Relaxed structures: LaPdSi

The amount of Gd in LaPdSi was varied, by putting it in place of one La atom in cells of 30 and 12 atoms. In each cell the atoms and the lattice relaxed.

LaPdSi (I41md), relaxed in PBEsol:
{"group": "I4_1md", "cell": {"a": 4.231, "c": 14.531}, "sites": [["La", "4a", 0, 0, 0.0001], ["Pd", "4a", 0, 0, 0.5864], ["Si", "4a", 0, 0, 0.4187]]}

LaPdSi (I41md), relaxed in HSE06:
{"group": "I4_1md", "cell": {"a": 4.267, "c": 14.695}, "sites": [["La", "4a", 0, 0, 0.0002], ["Pd", "4a", 0, 0, 0.5863], ["Si", "4a", 0, 0, 0.4186]]}

Gd substituting for La in LaPdSi (I41md), 10% Gd, spin-polarized, relaxed in PBEsol:
30
Lattice="-8.4264 4.2106 0 4.213 8.4208 0 6.3197 2.1051 -7.2692" pbc="T T T"
La 2.102 6.309 -7.253
La 6.324 10.532 -7.253
Si 4.274 4.19 -6.099
Si -0.063 8.399 -6.106
Si 4.213 8.421 -6.089
Si 8.489 8.442 -6.106
Si 4.152 12.651 -6.099
Pd 4.247 2.104 -4.892
Pd -0.034 6.317 -4.892
Pd 4.224 6.304 -4.889
Pd 0 10.526 -4.909
Pd 4.202 10.538 -4.889
La -2.101 4.206 -3.615
La 2.107 4.21 -3.632
La -2.113 8.426 -3.615
La 2.095 8.426 -3.648
La 6.331 8.416 -3.648
Si -4.225 6.312 -2.454
Si 0.012 6.319 -2.454
Si 0 10.526 -2.458
Si 0.003 2.056 -2.442
Si 4.21 6.365 -2.442
Pd -6.328 6.274 -1.251
Pd -2.107 6.316 -1.26
Pd 2.115 6.357 -1.251
Pd -2.102 2.065 -1.249
Pd -2.111 10.566 -1.249
La 0.007 4.21 -0.006
La -4.221 8.422 -0.006
Gd 4.213 8.421 -0.005

Gd substituting for La in LaPdSi (I41md), 10% Gd, spin-polarized, relaxed in r2SCAN:
30
Lattice="-8.5229 4.2603 0 4.261 8.5196 0 6.3919 2.1297 -7.3412" pbc="T T T"
La 2.129 6.385 -7.33
La 6.393 10.654 -7.33
Si 4.319 4.236 -6.159
Si -0.06 8.494 -6.169
Si 8.582 8.545 -6.169
Si 4.203 12.803 -6.159
Si 4.261 8.52 -6.146
Pd 0 10.65 -4.962
Pd 4.292 2.128 -4.945
Pd -0.031 6.392 -4.945
Pd 4.272 6.377 -4.935
Pd 4.25 10.663 -4.935
La -2.127 4.257 -3.655
La 2.13 4.26 -3.668
La -2.134 8.522 -3.655
La 2.122 8.524 -3.678
La 6.4 8.515 -3.678
Si 0.003 2.087 -2.459
Si -4.276 6.39 -2.48
Si 0.014 6.39 -2.48
Si 4.258 6.432 -2.459
Si 0 10.65 -2.482
Pd -2.126 2.092 -1.261
Pd -6.402 6.351 -1.262
Pd -2.131 6.39 -1.276
Pd 2.14 6.429 -1.262
Pd -2.136 10.688 -1.261
La 0.005 4.259 -0.003
La -4.267 8.521 -0.003
Gd 4.261 8.52 -0.004

Gd substituting for La in LaPdSi (I41md), 10% Gd, spin-polarized, relaxed in HSE06:
30
Lattice="-8.4875 4.2538 0 4.2429 8.5059 0 6.3652 2.1261 -7.3433" pbc="T T T"
La 2.12 6.374 -7.334
La 6.366 10.638 -7.334
Si 4.304 4.23 -6.159
Si -0.061 8.483 -6.171
Si 8.547 8.529 -6.171
Si 4.182 12.782 -6.159
Si 4.243 8.506 -6.147
Pd -0.001 10.633 -4.964
Pd 4.271 2.122 -4.947
Pd -0.028 6.384 -4.947
Pd 4.253 6.367 -4.937
Pd 4.232 10.644 -4.937
La -2.119 4.251 -3.656
La 2.121 4.253 -3.668
La -2.126 8.509 -3.656
La 2.114 8.511 -3.679
La 6.372 8.501 -3.679
Si 0.004 2.092 -2.463
Si -4.261 6.381 -2.483
Si 0.017 6.379 -2.483
Si 4.239 6.413 -2.463
Si -0.001 10.633 -2.486
Pd -2.117 2.091 -1.258
Pd -6.375 6.342 -1.257
Pd -2.122 6.38 -1.278
Pd 2.13 6.418 -1.257
Pd -2.128 10.669 -1.258
La 0.003 4.255 -0.004
La -4.247 8.505 -0.004
Gd 4.243 8.506 -0.007

Gd substituting for La in LaPdSi (I41md), 25% Gd, spin-polarized, relaxed in PBEsol:
12
Lattice="-4.1838 4.1843 0 -4.1872 -4.1877 0 2.0936 2.0938 7.2689" pbc="T T T"
Gd 0 0 0.008
Si -2.094 -2.094 1.165
Si -2.092 2.092 1.154
Pd -6.295 -0.004 2.373
Pd -2.076 0.001 2.373
La -4.164 2.093 3.635
La -0.02 2.092 3.635
Si -2.094 -0.085 4.829
Si -2.09 4.269 4.829
Pd -4.186 -0.002 6.025
Pd 0 0 6.031
La -2.092 2.092 7.253

Gd substituting for La in LaPdSi (I41md), 25% Gd, spin-polarized, relaxed in r2SCAN:
12
Lattice="-4.2328 4.2378 0 -4.2346 -4.2397 0 2.1173 2.1198 7.3293" pbc="T T T"
Gd 0 0 0.002
Si -2.117 -2.12 1.17
Si -2.116 2.119 1.167
Pd -6.371 0 2.386
Pd -2.097 -0.002 2.386
La -4.22 2.12 3.669
La -0.013 2.118 3.669
Si -2.119 -0.065 4.873
Si -2.114 4.303 4.873
Pd -4.234 -0.001 6.077
Pd 0 0 6.078
La -2.116 2.119 7.321

Gd substituting for La in LaPdSi (I41md), 25% Gd, spin-polarized, relaxed in HSE06:
12
Lattice="-4.2156 4.2301 0 -4.2178 -4.2324 0 2.1089 2.1162 7.3428" pbc="T T T"
Gd 0 0 0.001
Si -2.109 -2.116 1.169
Si -2.108 2.115 1.169
Pd -6.341 0.001 2.391
Pd -2.093 -0.003 2.391
La -4.203 2.116 3.678
La -0.012 2.114 3.678
Si -2.111 -0.057 4.876
Si -2.105 4.287 4.876
Pd -4.217 -0.001 6.093
Pd 0 0 6.091
La -2.108 2.115 7.337
